Monoclinic Pd3Pt2NiSi2Ge from first principles

This crystal was built from Pd3Pt2NiGe3 (Pm; itself made from Pd2Ge by substitution) by replacing 66.7% of the Ge by Si in an ordered pattern.

Method
VASP relaxed the cell in r2SCAN, with PBE PAW potentials (Si, Ni, Ge_d, Pd, Pt), a 500 eV cutoff, Gaussian smearing of 0.1 eV. A copy was also relaxed with the machine-learned potential MACE-MPA-0.

Computing times, on virtual CPUs of a shared Intel Xeon server
Method | k-points | One run
r2SCAN (VASP) | 6×9×6 | 3.8 min on 8 CPUs
revTPSS (VASP) | 6×9×6 | 12 min on 2 CPUs
MACE-MPA-0 | n/a | under 1 s on 1 CPU
One run is the wall time to compute the 9-atom cell from scratch, at fixed geometry with those k-points, plus any analysis of its bands, orbitals and charges, which differs between methods.

The properties listed below are for a state with no moment on Ni. The density of states is a broadened average over interpolated bands, and can be 20% or more from the value at the Fermi level itself.

Properties
Property | Method and value
Formation energy (eV/atom) | r2SCAN gives −0.616, MACE-MPA-0 gives −0.609
Volume per atom (Å³) | r2SCAN gives 14.08, MACE-MPA-0 gives 14.33
Bulk modulus (GPa) | MACE-MPA-0 gives 174
Density of states within 0.4 eV of E_F (states/eV per atom) | r2SCAN gives 0.24

It has no band gap in r2SCAN.

Stability
At 0 K, MACE-MPA-0 finds no imaginary vibration in a supercell of 72 atoms. Its r2SCAN energy of mixing from Pd3Pt2NiGe3 and Pd3Pt2NiSi3 in the Pm structure is −13 meV/atom.

Structure
{"space_group": "Pm (No. 6)", "abc_angstrom": [6.398, 3.563, 6.41], "angles": [90, 119.9, 90], "sites": [["Ni", "1a", 0.2497, 0, 0.9987], ["Si", "1a", 0.6526, 0, 0.3193], ["Ge", "1a", 0.3338, 0, 0.6834], ["Si", "1b", 0.0015, 0.5, 0.9945], ["Pd", "1b", 0.3984, 0.5, 0.3631], ["Pd", "1b", 0.0092, 0.5, 0.6139], ["Pd", "1a", 0.0053, 0, 0.2627], ["Pt", "1b", 0.6121, 0.5, 0.0325], ["Pt", "1a", 0.7373, 0, 0.7319]]}